Relaxed structures: Bi3SbSeSTe4

One point defect at a time was put into a sheet of Bi3SbSeSTe4: Bi vacancy (next to 1 S, 2 Se and 3 Te); Sb-on-Bi antisite (next to 1 Se and 5 Te). The perfect cell has 20 atoms. Its lattice was held, and the atoms relaxed.

A neutral Sb-on-Bi antisite (next to 1 Se and 5 Te) in a sheet of Bi3SbSeSTe4, 20-atom cell, relaxed in PBEsol (GPAW):
20
Lattice="0 -8.4067 0 7.2989 4.2034 0 0 0 20.4389" pbc="T T F"
Te 6.155 -2.102 6.5
Te 6.144 2.102 6.473
S 2.357 -4.192 6.857
S 2.357 -0.011 6.857
Sb 1.321 -2.102 8.127
Sb 1.296 -6.305 8.213
Bi 4.758 -4.203 8.182
Bi 4.758 -0.001 8.182
Te 0.003 -4.184 10.08
Se 3.639 -2.102 10.108
Te 0.003 -0.02 10.08
Se 3.658 2.102 10.137
Bi 2.49 -4.214 12.019
Bi 2.49 0.011 12.019
Bi 6.044 -2.102 12.064
Sb 6.037 2.102 12.113
Te 1.221 -6.305 13.784
Te 1.16 -2.102 13.758
Te 4.901 -4.265 13.887
Te 4.901 0.061 13.887
